Relaxed structures: GaAlPSb

One point defect at a time was put into strained GaAlPSb: Al vacancy; Ga vacancy. The perfect cell has 28 atoms. Its lattice was held, and the atoms relaxed.

GaAlPSb (R3m), under -2.25% of biaxial strain in the (0001) plane (on the ordered crystal's own axes), relaxed in PBEsol:
{"group": "R3m", "cell": {"a": 4.007, "c": 20.426}, "sites": [["Al", "3a", 0, 0, 0.4907], ["Ga", "3a", 0, 0, 0.0064], ["P", "3a", 0, 0, 0.3751], ["Sb", "3a", 0, 0, 0.8777]]}

A neutral Al vacancy in GaAlPSb (R3m), under -2.25% of biaxial strain in the (0001) plane (on the ordered crystal's own axes), 28-atom cell, relaxed in PBEsol:
{"group": "R3", "cell": {"a": 10.601, "c": 20.426}, "sites": [["Al", "9b", 0.0652, 0.2526, 0.4612], ["Al", "9b", 0.1454, 0.7268, 0.7968], ["Ga", "3a", 0, 0, 0.2787], ["Ga", "9b", 0.0443, 0.2254, 0.9447], ["Ga", "9b", 0.1449, 0.7145, 0.2798], ["P", "3a", 0, 0, 0.8989], ["P", "9b", 0.0501, 0.2418, 0.5765], ["P", "9b", 0.1419, 0.7161, 0.9124], ["Sb", "3a", 0, 0, 0.409], ["Sb", "9b", 0.0598, 0.2459, 0.075], ["Sb", "9b", 0.1774, 0.6985, 0.4096]]}

A neutral Ga vacancy in GaAlPSb (R3m), under -2.25% of biaxial strain in the (0001) plane (on the ordered crystal's own axes), 28-atom cell, relaxed in PBEsol:
{"group": "R3", "cell": {"a": 10.601, "c": 20.426}, "sites": [["Al", "3a", 0, 0, 0.5123], ["Al", "9b", 0.0373, 0.2058, 0.176], ["Al", "9b", 0.142, 0.7167, 0.5172], ["Ga", "9b", 0.0525, 0.2417, 0.6573], ["Ga", "9b", 0.1344, 0.7079, 0.992], ["P", "3a", 0, 0, 0.6269], ["P", "9b", 0.0414, 0.2334, 0.2915], ["P", "9b", 0.148, 0.7126, 0.6309], ["Sb", "3a", 0, 0, 0.0865], ["Sb", "9b", 0.049, 0.2399, 0.7892], ["Sb", "9b", 0.1439, 0.7229, 0.1228]]}
